Relaxed structures: Rb2PdI6

One point defect at a time was put into Rb2PdI6: I-on-Pd antisite; I vacancy (5-fold site). The perfect cell has 36 atoms. Its lattice was held, and the atoms relaxed.

Rb2PdI6 (I4/m), relaxed in r2SCAN (VASP):
{"group": "I4/m", "cell": {"a": 7.787, "c": 11.914}, "sites": [["I", "4e", 0, 0, 0.2278], ["I", "8h", 0.2068, 0.2806, 0], ["Pd", "2a", 0, 0, 0], ["Rb", "4d", 0, 0.5, 0.25]]}

Rb2PdI6 (I4/m), relaxed in PBEsol (GPAW):
{"group": "I4/m", "cell": {"a": 7.475, "c": 11.995}, "sites": [["I", "4e", 0, 0, 0.2243], ["I", "8h", 0.2022, 0.7059, 0.5], ["Pd", "2a", 0, 0, 0], ["Rb", "4d", 0, 0.5, 0.25]]}

A neutral I-on-Pd antisite in Rb2PdI6 (I4/m), 36-atom cell, spin-polarized, relaxed in r2SCAN (VASP):
{"group": "I4/m", "cell": {"a": 11.013, "c": 23.829}, "sites": [["I", "2a", 0, 0, 0], ["I", "4e", 0, 0, 0.1235], ["I", "4e", 0, 0, 0.3864], ["I", "8g", 0, 0.5, 0.1365], ["I", "8h", 0.0338, 0.2466, 0.5], ["I", "8h", 0.0727, 0.2682, 0], ["I", "16i", 0.0141, 0.7471, 0.25], ["Pd", "2b", 0, 0, 0.5], ["Pd", "4d", 0, 0.5, 0.25], ["Rb", "16i", 0.2423, 0.2467, 0.3661]]}

A neutral I-on-Pd antisite in Rb2PdI6 (I4/m), 36-atom cell, spin-polarized, relaxed in PBEsol (GPAW):
{"group": "I4/m", "cell": {"a": 10.571, "c": 23.991}, "sites": [["I", "2a", 0, 0, 0], ["I", "4e", 0, 0, 0.1228], ["I", "4e", 0, 0, 0.3881], ["I", "8g", 0, 0.5, 0.138], ["I", "8h", 0.048, 0.2526, 0.5], ["I", "8h", 0.0694, 0.2821, 0], ["I", "16i", 0.0284, 0.7541, 0.2501], ["Pd", "2b", 0, 0, 0.5], ["Pd", "4d", 0, 0.5, 0.25], ["Rb", "16i", 0.2452, 0.2478, 0.368]]}

A neutral I vacancy (5-fold site) in Rb2PdI6 (I4/m), 36-atom cell, spin-polarized, relaxed in r2SCAN (VASP):
{"group": "I4", "cell": {"a": 11.013, "c": 23.829}, "sites": [["I", "2a", 0, 0, 0.1198], ["I", "2a", 0, 0, 0.3874], ["I", "2a", 0, 0, 0.6153], ["I", "4b", 0, 0.5, 0.1371], ["I", "4b", 0, 0.5, 0.3648], ["I", "8c", 0.0258, 0.2396, 0.9925], ["I", "8c", 0.0368, 0.2435, 0.5016], ["I", "8c", 0.0389, 0.7433, 0.2504], ["I", "8c", 0.0394, 0.744, 0.7518], ["Pd", "2a", 0, 0, 0.0021], ["Pd", "2a", 0, 0, 0.5016], ["Pd", "4b", 0, 0.5, 0.2512], ["Rb", "8c", 0.2428, 0.2449, 0.3762], ["Rb", "8c", 0.2435, 0.2512, 0.1225]]}

A neutral I vacancy (5-fold site) in Rb2PdI6 (I4/m), 36-atom cell, spin-polarized, relaxed in PBEsol (GPAW):
{"group": "I4", "cell": {"a": 10.571, "c": 23.991}, "sites": [["I", "2a", 0, 0, 0.1195], ["I", "2a", 0, 0, 0.3884], ["I", "2a", 0, 0, 0.6127], ["I", "4b", 0, 0.5, 0.1386], ["I", "4b", 0, 0.5, 0.363], ["I", "8c", 0.036, 0.2472, 0.9948], ["I", "8c", 0.0465, 0.7515, 0.2503], ["I", "8c", 0.0469, 0.7522, 0.7513], ["I", "8c", 0.0507, 0.2507, 0.5005], ["Pd", "2a", 0, 0, 0.0034], ["Pd", "2a", 0, 0, 0.5007], ["Pd", "4b", 0, 0.5, 0.2509], ["Rb", "8c", 0.2455, 0.2511, 0.1233], ["Rb", "8c", 0.2457, 0.2463, 0.3755]]}
